Computed properties of Rh3AgCu2Al2 (Pmmm)

This crystal was derived from Pt3AgCu2Al2 (Pmmm; itself made from Pt2CuAl by substitution) by replacing Pt by Rh.

The geometry is from r2SCAN (our DFT code, 500 eV cutoff) under symmetry constraints. Values from the hybrid HSE06 (our DFT code), PBEsol (our DFT code) and the machine-learned potential MACE-MPA-0 follow a separate relaxation.

Computing times, on virtual CPUs of a shared AMD EPYC server
Method | k-points | One run
r2SCAN (our DFT code) | 10×10×5 | 1.8 min on 1 CPU
PBEsol (our DFT code) | 10×10×5 | 69 s on 1 CPU
rMGGAC (VASP) | 10×10×5 | not given
r2SCAN+rVV10 (our DFT code) | 10×10×5 | 57 s on 1 CPU
HSE06 (our DFT code) | 8×8×4 | 63 s on 4 CPUs
MACE-MPA-0 | n/a | under 1 s on 1 CPU
One run is the wall time to compute the 8-atom cell from scratch, at fixed geometry with those k-points, plus any analysis of its bands, orbitals and charges, which differs between methods.

The cell's proportions changed by 27% as it relaxed. HSE06 tends to make a metal's bands too wide and its moments too large, so a GGA is often nearer to measurement. The density of states is a broadened average over interpolated bands, and can be 20% or more from the value at the Fermi level itself.

data_Rh3AgCu2Al2
_symmetry_space_group_name_H-M 'Pmmm'
_symmetry_Int_Tables_number 47
_cell_length_a 4.156
_cell_length_b 4.254
_cell_length_c 6.051
_cell_angle_alpha 90
_cell_angle_beta 90
_cell_angle_gamma 90
loop_
_atom_site_label
_atom_site_fract_x
_atom_site_fract_y
_atom_site_fract_z
Al1 0 0 0.2358
Cu1 0.5 0.5 0.2432
Ag1 0 0.5 0.5
Rh1 0 0.5 0
Rh2 0.5 0 0
Rh3 0.5 0 0.5

At 0 K, PBEsol finds no imaginary vibration at the zone centre.

Property | r2SCAN | HSE06 | PBEsol | MACE-MPA-0
Formation energy (eV/atom) | −0.461 | −0.562 | −0.433 | −0.439
Volume per atom (Å³) | 13.37 | 13.42 | 13.22 | 13.79
Bulk modulus (GPa) | 187 | 178 | 192 | 168
Density of states at E_F (states/eV per atom) | 0.38 | 0.22 | 0.40 | n/a
Shear modulus (GPa) | 78 | 80 | 77 | 67
Debye temperature from elasticity (K) | 407 | 411 | 404 | 380
Highest phonon at Γ (cm⁻¹) | n/a | n/a | 363 | 313

It has no band gap in r2SCAN, and the states at the Fermi level are mainly Rh d and Cu d. It has none in HSE06 either.